Relaxed structures: Cs2LiInCl6

Biaxial strain was applied to Cs2LiInCl6 in the (001) plane. Positive strain is tensile. Indices refer to the conventional cell of the ordered crystal (P4/mmm). The atoms and the rest of the lattice relaxed, so that the only stress is the imposed one.

Cs2LiInCl6 (P4/mmm), -1.6% biaxial strain in the (001) plane, relaxed in PBEsol (GPAW):
{"group": "P4/mmm", "cell": {"a": 5.058, "c": 10.717}, "sites": [["Cl", "2e", 0, 0.5, 0.5], ["Cl", "2f", 0, 0.5, 0], ["Cl", "2g", 0, 0, 0.2258], ["Cs", "2h", 0.5, 0.5, 0.2875], ["In", "1a", 0, 0, 0], ["Li", "1b", 0, 0, 0.5]]}

Cs2LiInCl6 (P4/mmm), -0.8% biaxial strain in the (001) plane, relaxed in PBEsol (GPAW):
{"group": "P4/mmm", "cell": {"a": 5.099, "c": 10.63}, "sites": [["Cl", "2e", 0, 0.5, 0.5], ["Cl", "2f", 0, 0.5, 0], ["Cl", "2g", 0, 0, 0.2269], ["Cs", "2h", 0.5, 0.5, 0.287], ["In", "1a", 0, 0, 0], ["Li", "1b", 0, 0, 0.5]]}

Cs2LiInCl6 (P4/mmm), +0.8% biaxial strain in the (001) plane, relaxed in PBEsol (GPAW):
{"group": "P4/mmm", "cell": {"a": 5.182, "c": 10.478}, "sites": [["Cl", "2e", 0, 0.5, 0.5], ["Cl", "2f", 0, 0.5, 0], ["Cl", "2g", 0, 0, 0.2289], ["Cs", "2h", 0.5, 0.5, 0.2863], ["In", "1a", 0, 0, 0], ["Li", "1b", 0, 0, 0.5]]}

Cs2LiInCl6 (P4/mmm), +1.6% biaxial strain in the (001) plane, relaxed in PBEsol (GPAW):
{"group": "P4/mmm", "cell": {"a": 5.223, "c": 10.408}, "sites": [["Cl", "2e", 0, 0.5, 0.5], ["Cl", "2f", 0, 0.5, 0], ["Cl", "2g", 0, 0, 0.2298], ["Cs", "2h", 0.5, 0.5, 0.286], ["In", "1a", 0, 0, 0], ["Li", "1b", 0, 0, 0.5]]}

Cs2LiInCl6 (P4/mmm), +1.6% biaxial strain in the (001) plane, other dimensions held, relaxed in PBEsol (GPAW):
{"group": "P4/mmm", "cell": {"a": 5.223, "c": 10.554}, "sites": [["Cl", "2e", 0, 0.5, 0.5], ["Cl", "2f", 0, 0.5, 0], ["Cl", "2g", 0, 0, 0.2271], ["Cs", "2h", 0.5, 0.5, 0.2875], ["In", "1a", 0, 0, 0], ["Li", "1b", 0, 0, 0.5]]}
